Relaxed structures: YScN2

In YScN2, every Y atom was replaced by La or Lu. Each began in the structure of YScN2, and the atoms and the lattice relaxed within its symmetry.

YScN2 (R3m), relaxed in r2SCAN:
{"group": "R3m", "cell": {"a": 3.326, "c": 65.148}, "sites": [["N", "3a", 0, 0, 0.0631], ["N", "3a", 0, 0, 0.1856], ["N", "3a", 0, 0, 0.3132], ["N", "3a", 0, 0, 0.4356], ["N", "3a", 0, 0, 0.5631], ["N", "3a", 0, 0, 0.6906], ["N", "3a", 0, 0, 0.8081], ["N", "3a", 0, 0, 0.9406], ["Sc", "3a", 0, 0, 0.1218], ["Sc", "3a", 0, 0, 0.3769], ["Sc", "3a", 0, 0, 0.6269], ["Sc", "3a", 0, 0, 0.7494], ["Y", "3a", 0, 0, 0.0019], ["Y", "3a", 0, 0, 0.2519], ["Y", "3a", 0, 0, 0.4968], ["Y", "3a", 0, 0, 0.8744]]}

YScN2 (R3m), relaxed in PBEsol:
{"group": "R3m", "cell": {"a": 3.301, "c": 64.646}, "sites": [["N", "3a", 0, 0, 0.0593], ["N", "3a", 0, 0, 0.192], ["N", "3a", 0, 0, 0.3093], ["N", "3a", 0, 0, 0.4369], ["N", "3a", 0, 0, 0.5644], ["N", "3a", 0, 0, 0.6868], ["N", "3a", 0, 0, 0.8144], ["N", "3a", 0, 0, 0.9369], ["Sc", "3a", 0, 0, 0.2506], ["Sc", "3a", 0, 0, 0.3731], ["Sc", "3a", 0, 0, 0.623], ["Sc", "3a", 0, 0, 0.8782], ["Y", "3a", 0, 0, 0.1256], ["Y", "3a", 0, 0, 0.5032], ["Y", "3a", 0, 0, 0.748], ["Y", "3a", 0, 0, 0.9981]]}

LaScN2 (R3m), relaxed in r2SCAN:
{"group": "R3m", "cell": {"a": 3.451, "c": 68.823}, "sites": [["La", "3a", 0, 0, 0.1264], ["La", "3a", 0, 0, 0.5068], ["La", "3a", 0, 0, 0.746], ["La", "3a", 0, 0, 0.9961], ["N", "3a", 0, 0, 0.0558], ["N", "3a", 0, 0, 0.1966], ["N", "3a", 0, 0, 0.3059], ["N", "3a", 0, 0, 0.4361], ["N", "3a", 0, 0, 0.5663], ["N", "3a", 0, 0, 0.6859], ["N", "3a", 0, 0, 0.8164], ["N", "3a", 0, 0, 0.9361], ["Sc", "3a", 0, 0, 0.2514], ["Sc", "3a", 0, 0, 0.3711], ["Sc", "3a", 0, 0, 0.6211], ["Sc", "3a", 0, 0, 0.8818]]}

LaScN2 (R3m), relaxed in PBEsol:
{"group": "R3m", "cell": {"a": 3.417, "c": 68.3}, "sites": [["La", "3a", 0, 0, 0.1264], ["La", "3a", 0, 0, 0.5068], ["La", "3a", 0, 0, 0.7459], ["La", "3a", 0, 0, 0.996], ["N", "3a", 0, 0, 0.0558], ["N", "3a", 0, 0, 0.1968], ["N", "3a", 0, 0, 0.3058], ["N", "3a", 0, 0, 0.4361], ["N", "3a", 0, 0, 0.5665], ["N", "3a", 0, 0, 0.686], ["N", "3a", 0, 0, 0.8165], ["N", "3a", 0, 0, 0.9361], ["Sc", "3a", 0, 0, 0.2514], ["Sc", "3a", 0, 0, 0.371], ["Sc", "3a", 0, 0, 0.621], ["Sc", "3a", 0, 0, 0.8818]]}

LuScN2 (R3m), relaxed in PBEsol:
{"group": "R3m", "cell": {"a": 3.244, "c": 63.506}, "sites": [["Lu", "3a", 0, 0, 0.1254], ["Lu", "3a", 0, 0, 0.502], ["Lu", "3a", 0, 0, 0.7488], ["Lu", "3a", 0, 0, 0.9988], ["N", "3a", 0, 0, 0.0606], ["N", "3a", 0, 0, 0.1901], ["N", "3a", 0, 0, 0.3106], ["N", "3a", 0, 0, 0.4371], ["N", "3a", 0, 0, 0.5636], ["N", "3a", 0, 0, 0.6871], ["N", "3a", 0, 0, 0.8136], ["N", "3a", 0, 0, 0.9371], ["Sc", "3a", 0, 0, 0.2504], ["Sc", "3a", 0, 0, 0.3738], ["Sc", "3a", 0, 0, 0.6238], ["Sc", "3a", 0, 0, 0.877]]}

LaScN2 (R3m), held on the lattice of YScN2, relaxed in r2SCAN:
{"group": "R3m", "cell": {"a": 3.326, "c": 65.148}, "sites": [["La", "3a", 0, 0, 0.1265], ["La", "3a", 0, 0, 0.5075], ["La", "3a", 0, 0, 0.7455], ["La", "3a", 0, 0, 0.9956], ["N", "3a", 0, 0, 0.0552], ["N", "3a", 0, 0, 0.1978], ["N", "3a", 0, 0, 0.3051], ["N", "3a", 0, 0, 0.4361], ["N", "3a", 0, 0, 0.5668], ["N", "3a", 0, 0, 0.6861], ["N", "3a", 0, 0, 0.8169], ["N", "3a", 0, 0, 0.936], ["Sc", "3a", 0, 0, 0.2515], ["Sc", "3a", 0, 0, 0.3706], ["Sc", "3a", 0, 0, 0.6205], ["Sc", "3a", 0, 0, 0.8824]]}

LaScN2 (R3m), held on the lattice of YScN2, relaxed in PBEsol:
{"group": "R3m", "cell": {"a": 3.301, "c": 64.641}, "sites": [["La", "3a", 0, 0, 0.1265], ["La", "3a", 0, 0, 0.5075], ["La", "3a", 0, 0, 0.7455], ["La", "3a", 0, 0, 0.9956], ["N", "3a", 0, 0, 0.0554], ["N", "3a", 0, 0, 0.1976], ["N", "3a", 0, 0, 0.305], ["N", "3a", 0, 0, 0.4363], ["N", "3a", 0, 0, 0.5667], ["N", "3a", 0, 0, 0.6864], ["N", "3a", 0, 0, 0.8168], ["N", "3a", 0, 0, 0.9359], ["Sc", "3a", 0, 0, 0.2514], ["Sc", "3a", 0, 0, 0.3706], ["Sc", "3a", 0, 0, 0.6205], ["Sc", "3a", 0, 0, 0.8824]]}
